Relaxed structures: Ag5NiSn2

The amount of Ge in Ag5NiSn2 was varied, by putting it in place of one Sn atom (site 2 of 2) in cells of 32 and 16 atoms. In each cell the atoms and the lattice relaxed.

Ag5NiSn2 (Pmm2), relaxed in PW91 (SIESTA):
{"group": "Pmm2", "cell": {"a": 4.705, "b": 5.885, "c": 5.261}, "sites": [["Ag", "1b", 0, 0.5, 0.3189], ["Ag", "2g", 0, 0.244, 0.8446], ["Ag", "2h", 0.5, 0.2417, 0.1544], ["Ni", "1c", 0.5, 0, 0.6494], ["Sn", "1a", 0, 0, 0.3709], ["Sn", "1d", 0.5, 0.5, 0.6629]]}

Ge substituting for Sn (site 2 of 2) in Ag5NiSn2 (Pmm2), 12.5% Ge, relaxed in LDA (VASP):
32
Lattice="-4.5771 -5.6551 -5.107 4.5771 5.6585 -5.1107 4.5771 -5.6551 -5.107" pbc="T T T"
Sn 4.583 -5.638 -13.449
Ni 2.289 -5.674 -12.059
Sn 2.289 -8.48 -11.965
Sn 2.289 -2.827 -11.918
Ge 6.866 -2.817 -11.846
Ag 4.561 -4.251 -11.007
Ag 4.56 -1.398 -11.008
Ag 2.289 -7.021 -9.536
Ag 6.866 -1.378 -9.451
Ag 2.289 -4.282 -9.388
Ag 2.289 -1.372 -9.388
Ag 0.089 -8.484 -8.514
Ag 0.007 -2.826 -8.539
Ag 4.57 -2.826 -8.539
Sn 0.004 -5.67 -8.342
Sn 4.571 0.017 -8.342
Ni 2.289 -6.105 -7.008
Ni -2.289 -5.636 -6.952
Ni 2.289 0.473 -7.018
Sn 2.289 -2.83 -6.806
Ag 0.047 -4.274 -5.92
Ag 4.53 -4.274 -5.92
Ag 0.046 -1.38 -5.919
Ag 4.531 -1.38 -5.919
Ag 4.593 1.404 -5.9
Ag 4.594 4.257 -5.901
Ag -2.289 -4.293 -4.436
Ag 2.289 -4.271 -4.279
Ag 2.289 -1.388 -4.28
Ag 2.289 1.379 -4.344
Ag -0.089 -2.829 -3.407
Sn -0.004 -0.015 -3.235

Ge substituting for Sn (site 2 of 2) in Ag5NiSn2 (Pmm2), 12.5% Ge, relaxed in PW91 (SIESTA):
32
Lattice="-4.7105 -5.8239 -5.2767 4.7105 5.8365 -5.2907 4.7105 -5.8239 -5.2767" pbc="T T T"
Sn 2.355 -8.727 -12.381
Ni 2.355 -5.9 -12.443
Sn 2.355 -2.901 -12.336
Ge 7.066 -2.875 -12.272
Ag 4.691 -4.368 -11.377
Ag 4.682 -1.418 -11.373
Ag 2.355 -7.236 -9.843
Ag 7.066 -1.42 -9.788
Ag 2.355 -4.415 -9.727
Ag 2.355 -1.412 -9.711
Ag 0.009 -2.909 -8.866
Ag 4.701 -2.909 -8.866
Ag 0.093 -8.744 -8.828
Sn 0.003 -5.834 -8.595
Sn 0.005 0.016 -8.597
Sn 4.706 0.016 -8.597
Ni 2.355 0.566 -7.275
Ni 2.355 -6.317 -7.236
Ni -2.355 -5.742 -7.166
Sn 2.355 -2.915 -7.058
Ag 0.057 -4.398 -6.105
Ag 4.653 -4.398 -6.105
Ag 0.054 -1.408 -6.098
Ag 4.656 -1.408 -6.098
Ag 4.73 1.455 -6.1
Ag 4.739 4.406 -6.096
Ag -2.355 -4.431 -4.598
Ag 2.355 1.416 -4.514
Ag 2.355 -4.408 -4.414
Ag 2.355 -1.438 -4.411
Ag -0.093 -2.92 -3.551
Sn -0.003 -0.01 -3.318

Ge substituting for Sn (site 2 of 2) in Ag5NiSn2 (Pmm2), 25% Ge, relaxed in LDA (VASP):
{"group": "Fmm2", "cell": {"a": 9.114, "b": 11.338, "c": 10.209}, "sites": [["Ag", "8c", 0, 0.123, 0.4104], ["Ag", "8c", 0, 0.1367, 0.9409], ["Ag", "8d", 0.2293, 0, 0.8313], ["Ag", "16e", 0.2424, 0.1258, 0.5761], ["Ge", "4a", 0, 0, 0.6523], ["Ni", "8c", 0, 0.206, 0.6907], ["Sn", "4a", 0, 0, 0.1682], ["Sn", "8b", 0.25, 0.25, 0.3143]]}

Ge substituting for Sn (site 2 of 2) in Ag5NiSn2 (Pmm2), 25% Ge, relaxed in PW91 (SIESTA):
{"group": "Fmm2", "cell": {"a": 9.361, "b": 11.682, "c": 10.588}, "sites": [["Ag", "8c", 0, 0.1221, 0.4106], ["Ag", "8c", 0, 0.1387, 0.9416], ["Ag", "8d", 0.2285, 0, 0.8339], ["Ag", "16e", 0.2419, 0.1263, 0.5747], ["Ge", "4a", 0, 0, 0.6542], ["Ni", "8c", 0, 0.2026, 0.6919], ["Sn", "4a", 0, 0, 0.1682], ["Sn", "8b", 0.25, 0.25, 0.3114]]}
